Relaxed structures: Co4Pt5Zn

The amount of Fe in Co4Pt5Zn was varied, by putting it in place of one Pt atom (site 1 of 3) in cells of 40, 20 and 10 atoms. In each cell the atoms and the lattice relaxed.

Co4Pt5Zn (P4/mmm), spin-polarized, relaxed in LDA (VASP):
{"group": "P4/mmm", "cell": {"a": 2.672, "c": 18.009}, "sites": [["Co", "2g", 0, 0, 0.099], ["Co", "2g", 0, 0, 0.2978], ["Pt", "1c", 0.5, 0.5, 0], ["Pt", "2h", 0.5, 0.5, 0.1983], ["Pt", "2h", 0.5, 0.5, 0.3955], ["Zn", "1b", 0, 0, 0.5]]}

Co4Pt5Zn (P4/mmm), spin-polarized, relaxed in r2SCAN-L (VASP):
{"group": "P4/mmm", "cell": {"a": 2.725, "c": 18.469}, "sites": [["Co", "2g", 0, 0, 0.0995], ["Co", "2g", 0, 0, 0.299], ["Pt", "1c", 0.5, 0.5, 0], ["Pt", "2h", 0.5, 0.5, 0.199], ["Pt", "2h", 0.5, 0.5, 0.3974], ["Zn", "1b", 0, 0, 0.5]]}

Fe substituting for Pt (site 1 of 3) in Co4Pt5Zn (P4/mmm), 5% Fe, spin-polarized, relaxed in PBEsol (our DFT code):
{"group": "I4/mmm", "cell": {"a": 5.381, "c": 36.127}, "sites": [["Co", "16m", 0.2372, 0.2372, 0.4517], ["Co", "16m", 0.243, 0.243, 0.1485], ["Fe", "2b", 0, 0, 0.5], ["Pt", "2a", 0, 0, 0], ["Pt", "4c", 0, 0.5, 0], ["Pt", "4e", 0, 0, 0.0968], ["Pt", "4e", 0, 0, 0.1987], ["Pt", "4e", 0, 0, 0.3035], ["Pt", "4e", 0, 0, 0.3998], ["Pt", "8g", 0, 0.5, 0.0984], ["Pt", "8g", 0, 0.5, 0.1976], ["Zn", "8f", 0.25, 0.25, 0.25]]}

Fe substituting for Pt (site 1 of 3) in Co4Pt5Zn (P4/mmm), 10% Fe, spin-polarized, relaxed in PBEsol (our DFT code):
{"group": "I4/mmm", "cell": {"a": 3.788, "c": 36.178}, "sites": [["Co", "8g", 0, 0.5, 0.0475], ["Co", "8g", 0, 0.5, 0.148], ["Fe", "2a", 0, 0, 0], ["Pt", "2b", 0, 0, 0.5], ["Pt", "4e", 0, 0, 0.0977], ["Pt", "4e", 0, 0, 0.1974], ["Pt", "4e", 0, 0, 0.3026], ["Pt", "4e", 0, 0, 0.4024], ["Zn", "4d", 0, 0.5, 0.25]]}

Fe substituting for Pt (site 1 of 3) in Co4Pt5Zn (P4/mmm), 20% Fe, spin-polarized, relaxed in PBEsol (our DFT code):
10
Lattice="2.7285 0 0 0 2.7285 0 0 0 17.1451" pbc="T T T"
Fe 1.364 1.364 0
Co 0 0 1.402
Pt 1.364 1.364 3.196
Co 0 0 4.963
Pt 1.364 1.364 6.718
Zn 0 0 8.573
Pt 1.364 1.364 10.427
Co 0 0 12.182
Pt 1.364 1.364 13.949
Co 0 0 15.743

Fe substituting for Pt (site 1 of 3) in Co4Pt5Zn (P4/mmm), 20% Fe, spin-polarized, relaxed in LDA (VASP):
10
Lattice="2.7032 0 0 0 2.7032 0 0 0 17.0201" pbc="T T T"
Fe 1.352 1.352 0
Co 0 0 1.379
Pt 1.352 1.352 3.169
Co 0 0 4.917
Pt 1.352 1.352 6.658
Zn 0 0 8.51
Pt 1.352 1.352 10.362
Co 0 0 12.103
Pt 1.352 1.352 13.851
Co 0 0 15.642

Fe substituting for Pt (site 1 of 3) in Co4Pt5Zn (P4/mmm), 20% Fe, spin-polarized, relaxed in r2SCAN-L (VASP):
10
Lattice="2.7768 0 0 0 2.7768 0 0 0 17.2156" pbc="T T T"
Fe 1.388 1.388 0
Co 0 0 1.409
Pt 1.388 1.388 3.192
Co 0 0 4.982
Pt 1.388 1.388 6.762
Zn 0 0 8.608
Pt 1.388 1.388 10.454
Co 0 0 12.233
Pt 1.388 1.388 14.024
Co 0 0 15.807

Fe substituting for Pt (site 1 of 3) in Co4Pt5Zn (P4/mmm), 20% Fe, spin-polarized, relaxed in HSE06 (our DFT code):
10
Lattice="2.8325 0 0 0 2.8325 0 0 0 17.057" pbc="T T T"
Fe 1.416 1.416 0
Co 0 0 1.474
Pt 1.416 1.416 3.162
Co 0 0 4.978
Pt 1.416 1.416 6.773
Zn 0 0 8.529
Pt 1.416 1.416 10.284
Co 0 0 12.079
Pt 1.416 1.416 13.895
Co 0 0 15.583
